Relaxed structures: Li2TaNbO6

Biaxial strain was applied to Li2TaNbO6 in the (0001) plane. Positive strain is tensile. The atoms and the rest of the lattice relaxed, so that the only stress is the imposed one.

Li2TaNbO6 (R3), +3.6% biaxial strain in the (0001) plane, relaxed in PBE (VASP):
{"group": "R3", "cell": {"a": 5.375, "c": 13.718}, "sites": [["Li", "3a", 0, 0, 0.2171], ["Li", "3a", 0, 0, 0.7228], ["Nb", "3a", 0, 0, 0.0008], ["O", "9b", 0.007, 0.3982, 0.2688], ["O", "9b", 0.0082, 0.6118, 0.7692], ["Ta", "3a", 0, 0, 0.5018]]}

Li2TaNbO6 (R3), +3.6% biaxial strain in the (0001) plane, other dimensions held, relaxed in PBE (VASP):
{"group": "R3", "cell": {"a": 5.375, "c": 13.961}, "sites": [["Li", "3a", 0, 0, 0.2139], ["Li", "3a", 0, 0, 0.7205], ["Nb", "3a", 0, 0, 0.0008], ["O", "9b", 0.0068, 0.4015, 0.2697], ["O", "9b", 0.0079, 0.6089, 0.7701], ["Ta", "3a", 0, 0, 0.5019]]}
